Relaxed structures: In2GaAl3P6

A uniaxial stress strained In2GaAl3P6 along [010]. Positive strain is tensile. Indices refer to the conventional cell of the ordered crystal (Cm). The atoms and the rest of the lattice relaxed, so that the only stress is the imposed one.

In2GaAl3P6 (Cm), relaxed in PBEsol (VASP):
{"group": "Cm", "cell": {"a": 20.561, "b": 3.959, "c": 6.863, "beta": 109.46}, "sites": [["Al", "2a", 0.1678, 0.5, 0.0031], ["Al", "2a", 0.3334, 0, 0.9995], ["Al", "2a", 0.3341, 0.5, 0.5008], ["Ga", "2a", 0.4985, 0.5, 0.9961], ["In", "2a", 0.1682, 0, 0.4997], ["In", "2a", 0.4982, 0, 0.503], ["P", "2a", 0.0393, 0, 0.357], ["P", "2a", 0.044, 0.5, 0.8933], ["P", "2a", 0.2098, 0, 0.8897], ["P", "2a", 0.2136, 0.5, 0.3656], ["P", "2a", 0.3687, 0, 0.369], ["P", "2a", 0.3745, 0.5, 0.8733]]}

In2GaAl3P6 (Cm), -2% uniaxial strain along [010], relaxed in PBEsol (VASP):
{"group": "Cm", "cell": {"a": 20.596, "b": 3.88, "c": 6.909, "beta": 109.14}, "sites": [["Al", "2a", 0.1677, 0.5, 0.3312], ["Al", "2a", 0.3333, 0, 0.6668], ["Al", "2a", 0.3338, 0.5, 0.1662], ["Ga", "2a", 0.4984, 0.5, 0], ["In", "2a", 0.1677, 0, 0.8343], ["In", "2a", 0.4978, 0, 0.4915], ["P", "2a", 0.0395, 0, 0.723], ["P", "2a", 0.0443, 0.5, 0.1959], ["P", "2a", 0.2101, 0, 0.5312], ["P", "2a", 0.2138, 0.5, 0.0626], ["P", "2a", 0.3689, 0, 0.3701], ["P", "2a", 0.3748, 0.5, 0.8771]]}

In2GaAl3P6 (Cm), -1% uniaxial strain along [010], relaxed in PBEsol (VASP):
{"group": "Cm", "cell": {"a": 20.582, "b": 3.92, "c": 6.886, "beta": 109.33}, "sites": [["Al", "2a", 0.1661, 0, 0.8332], ["Al", "2a", 0.1667, 0.5, 0.333], ["Al", "2a", 0.3322, 0, 0.6681], ["Ga", "2a", 0.0016, 0, 0.9996], ["In", "2a", 0.002, 0.5, 0.5075], ["In", "2a", 0.3321, 0.5, 0.1645], ["P", "2a", 0.1254, 0, 0.1236], ["P", "2a", 0.1312, 0.5, 0.6308], ["P", "2a", 0.2863, 0, 0.9379], ["P", "2a", 0.2901, 0.5, 0.4695], ["P", "2a", 0.4559, 0, 0.8047], ["P", "2a", 0.4606, 0.5, 0.2777]]}

In2GaAl3P6 (Cm), +1% uniaxial strain along [010], relaxed in PBEsol (VASP):
{"group": "Cm", "cell": {"a": 20.49, "b": 3.999, "c": 6.839, "beta": 109.2}, "sites": [["Al", "2a", 0.1679, 0.5, 0.0025], ["Al", "2a", 0.3334, 0, 0.9994], ["Al", "2a", 0.3342, 0.5, 0.5006], ["Ga", "2a", 0.4986, 0.5, 0.9958], ["In", "2a", 0.1684, 0, 0.4991], ["In", "2a", 0.4984, 0, 0.5023], ["P", "2a", 0.0392, 0, 0.3575], ["P", "2a", 0.0439, 0.5, 0.8935], ["P", "2a", 0.2096, 0, 0.8901], ["P", "2a", 0.2135, 0.5, 0.3658], ["P", "2a", 0.3685, 0, 0.3696], ["P", "2a", 0.3743, 0.5, 0.8737]]}

In2GaAl3P6 (Cm), +2% uniaxial strain along [010], relaxed in PBEsol (VASP):
{"group": "Cm", "cell": {"a": 20.418, "b": 4.038, "c": 6.814, "beta": 108.92}, "sites": [["Al", "2a", 0.1679, 0.5, 0.002], ["Al", "2a", 0.3334, 0, 0.9993], ["Al", "2a", 0.3344, 0.5, 0.5004], ["Ga", "2a", 0.4987, 0.5, 0.9955], ["In", "2a", 0.1687, 0, 0.4985], ["In", "2a", 0.4986, 0, 0.5017], ["P", "2a", 0.0392, 0, 0.358], ["P", "2a", 0.0437, 0.5, 0.8937], ["P", "2a", 0.2094, 0, 0.8904], ["P", "2a", 0.2134, 0.5, 0.3661], ["P", "2a", 0.3684, 0, 0.3703], ["P", "2a", 0.3742, 0.5, 0.8742]]}

In2GaAl3P6 (Cm), +2% uniaxial strain along [010], other dimensions held, relaxed in PBEsol (VASP):
{"group": "Cm", "cell": {"a": 20.561, "b": 4.038, "c": 6.863, "beta": 109.46}, "sites": [["Al", "2a", 0.1679, 0.5, 0.0021], ["Al", "2a", 0.3334, 0, 0.9994], ["Al", "2a", 0.3343, 0.5, 0.5002], ["Ga", "2a", 0.4987, 0.5, 0.9959], ["In", "2a", 0.1687, 0, 0.4985], ["In", "2a", 0.4986, 0, 0.5016], ["P", "2a", 0.0392, 0, 0.3582], ["P", "2a", 0.0437, 0.5, 0.8936], ["P", "2a", 0.2094, 0, 0.8902], ["P", "2a", 0.2134, 0.5, 0.3661], ["P", "2a", 0.3685, 0, 0.3701], ["P", "2a", 0.3741, 0.5, 0.874]]}
